Relaxed structures: Zn3BN3

In Zn3BN3, every Zn atom was replaced by Mn, Co or Cd. Each began in the structure of Zn3BN3, and the atoms and the lattice relaxed within its symmetry.

Mn3BN3 (P4/mmm), held on the lattice of Zn3BN3, spin-polarized, relaxed in PBEsol (VASP):
{"group": "P4/mmm", "cell": {"a": 3.022, "c": 7.884}, "sites": [["B", "1b", 0, 0, 0.5], ["Mn", "1a", 0, 0, 0], ["Mn", "2h", 0.5, 0.5, 0.2797], ["N", "1c", 0.5, 0.5, 0], ["N", "2g", 0, 0, 0.3219]]}
